SrPbHfZrO6 (R3m)

This crystal was derived from Pb2HfZrO6 (R3m; itself made from Pb2ZrTiO6 by substitution) by replacing 50% of the Pb by Sr in an ordered pattern.

Structure relaxed by PBE in the program VASP. Also run on that structure: the hybrid HSE06@PBE (GPAW) and r2SCAN (GPAW). Relaxed separately: the machine-learned potential SevenNet-0.

Computing times, on virtual CPUs of a shared server
Method | k-points | One run
PBE (VASP) | 6×6×6 | not given
r2SCAN (GPAW) | 6×6×6 | 6.1 min on 8 CPUs
HSE06@PBE (GPAW) | 3×3×3 | 2.8 min on 4 CPUs
SevenNet-0 | n/a | under 1 s on 1 CPU
One run is the wall time to compute the 10-atom cell from scratch, at fixed geometry with those k-points, plus any analysis of its bands, orbitals and charges, which differs between methods.

A machine-learned potential finds that this structure, once disturbed, distorts and gains at least 18 meV per atom. The HSE06@PBE k-mesh misses a band edge, which was reached by a step of 0.47 eV along the PBE bands. Spin-orbit coupling is left out of the properties listed below, though the crystal holds Pb.

Property | Method and value
Band gap (eV) | PBE gives 3.56, HSE06@PBE gives 5.14, r2SCAN gives 4.06
Formation energy (eV/atom) | PBE gives −2.934, SevenNet-0 gives −2.925
Volume per atom (Å³) | PBE gives 14.62, SevenNet-0 gives 14.74
Harmonic-mean hole mass (m_e) | PBE gives 1.58

In PBE the gap is indirect; the valence edge is mainly O p; the conduction edge is mainly Pb p and Zr d.

At 0 K, PBE finds it unstable, with imaginary vibration at the zone centre (down to 129i cm⁻¹).

The crystal is trigonal, R3m (No. 160, hexagonal axes), with a = 5.888 Å, c = 14.605 Å. Its sites are O 9b (0.1629, 0.3259, 0.0841), 9b (0.0150, 0.5075, 0.2523); Zr 3a (0, 0, 0.9918); Hf 3a (0, 0, 0.4888); Sr 3a (0, 0, 0.2264); Pb 3a (0, 0, 0.7161). Sr has 3 O at 2.66 Å; Hf has 6 O at 2.03 to 2.15 Å; Zr has 6 O at 2.07 to 2.14 Å.